Relaxed structures: MoGeSi

Films of MoGeSi with (100) faces were cut to different thicknesses. Each has the bulk's composition, and bare surfaces. The in-plane lattice was held at the bulk's, and all atoms relaxed.

The (100) surface of MoGeSi (I4mm), 4.9 Å film, relaxed in PBE (GPAW):
9
Lattice="8.0858 0 0 0 3.2768 0 0 0 16.2776" pbc="T T F"
Ge 1.336 1.638 6.313
Si 6.812 1.638 6.493
Mo 4.007 1.638 6.958
Si 2.427 0 8.139
Ge 5.608 0 8.139
Mo 8.085 0 8.139
Mo 4.007 1.638 9.32
Si 6.812 1.638 9.785
Ge 1.336 1.638 9.964

The (100) surface of MoGeSi (I4mm), 6.6 Å film, relaxed in PBE (GPAW):
12
Lattice="8.0858 0 0 0 3.2768 0 0 0 17.9164" pbc="T T F"
Ge 1.466 1.638 6.411
Si 6.623 1.638 6.608
Mo 4.044 1.638 6.704
Si 2.708 0 8.096
Mo 8.069 0 8.099
Ge 5.39 0 8.198
Ge 1.347 1.638 9.719
Mo 4.027 1.638 9.818
Si 6.751 1.638 9.82
Mo 0.001 0 11.212
Si 2.58 0 11.309
Ge 5.509 0 11.506

The (100) surface of MoGeSi (I4mm), 8.2 Å film, relaxed in PBE (GPAW):
15
Lattice="8.0858 0 0 0 3.2768 0 0 0 19.5552" pbc="T T F"
Ge 1.417 1.638 6.431
Si 6.675 1.638 6.589
Mo 4.035 1.638 6.694
Si 2.695 0 8.09
Ge 5.39 0 8.151
Mo 8.068 0 8.155
Ge 1.361 1.638 9.778
Mo 4.02 1.638 9.778
Si 6.789 1.638 9.778
Ge 5.39 0 11.404
Mo 8.068 0 11.4
Si 2.695 0 11.465
Mo 4.035 1.638 12.861
Si 6.675 1.638 12.966
Ge 1.417 1.638 13.124
